Relaxed structures: GeSi5

The amount of In in GeSi5 was varied, by putting it in place of one Si atom (site 4 of 10) in cells of 48 and 12 atoms. In each cell the atoms and the lattice relaxed.

GeSi5 (P3m1), relaxed in PBE (GPAW):
{"group": "P3m1", "cell": {"a": 3.887, "c": 19.265}, "sites": [["Ge", "1a", 0, 0, 0.5202], ["Ge", "1a", 0, 0, 0.8553], ["Si", "1a", 0, 0, 0.1876], ["Si", "1a", 0, 0, 0.3115], ["Si", "1a", 0, 0, 0.6469], ["Si", "1a", 0, 0, 0.982], ["Si", "1c", "2/3", "1/3", 0.0227], ["Si", "1c", "2/3", "1/3", 0.1466], ["Si", "1c", "2/3", "1/3", 0.3526], ["Si", "1c", "2/3", "1/3", 0.476], ["Si", "1c", "2/3", "1/3", 0.6875], ["Si", "1c", "2/3", "1/3", 0.8111]]}

In substituting for Si (site 4 of 10) in GeSi5 (P3m1), 2.5% In, spin-polarized, relaxed in PBE (GPAW):
{"group": "P3m1", "cell": {"a": 7.798, "c": 19.379}, "sites": [["Ge", "1a", 0, 0, 0.5119], ["Ge", "1a", 0, 0, 0.8546], ["Ge", "3d", 0.0017, 0.5009, 0.858], ["Ge", "3d", 0.5006, 0.0012, 0.5198], ["In", "1a", 0, 0, 0.6443], ["Si", "1a", 0, 0, 0.1881], ["Si", "1a", 0, 0, 0.3116], ["Si", "1a", 0, 0, 0.9813], ["Si", "1b", "1/3", "2/3", 0.0239], ["Si", "1b", "1/3", "2/3", 0.1466], ["Si", "1b", "1/3", "2/3", 0.3523], ["Si", "1b", "1/3", "2/3", 0.476], ["Si", "1b", "1/3", "2/3", 0.6882], ["Si", "1b", "1/3", "2/3", 0.8117], ["Si", "3d", 0.0002, 0.5001, 0.1869], ["Si", "3d", 0.0006, 0.5003, 0.9836], ["Si", "3d", 0.0008, 0.5004, 0.31], ["Si", "3d", 0.3323, 0.1662, 0.0233], ["Si", "3d", 0.3326, 0.1663, 0.1465], ["Si", "3d", 0.3357, 0.1678, 0.4731], ["Si", "3d", 0.3362, 0.1681, 0.3506], ["Si", "3d", 0.3384, 0.1692, 0.8129], ["Si", "3d", 0.3518, 0.1759, 0.6917], ["Si", "3d", 0.5005, 0.001, 0.6467]]}

In substituting for Si (site 4 of 10) in GeSi5 (P3m1), 10% In, spin-polarized, relaxed in PBE (GPAW):
12
Lattice="3.9073 0 0 -1.9536 -3.3838 0 0 0 -19.9509" pbc="T T T"
Si 1.954 -1.128 -19.709
Ge 1.954 -1.128 -17.266
Si 0 -2.256 -16.405
Si 0 -2.256 -14.074
In 1.954 -1.128 -12.746
Ge 1.954 -1.128 -10.107
Si 0 -2.256 -9.261
Si 0 -2.256 -6.879
Si 1.954 -1.128 -6.094
Si 1.954 -1.128 -3.707
Si 0 -2.256 -2.921
Si 0 -2.256 -0.537
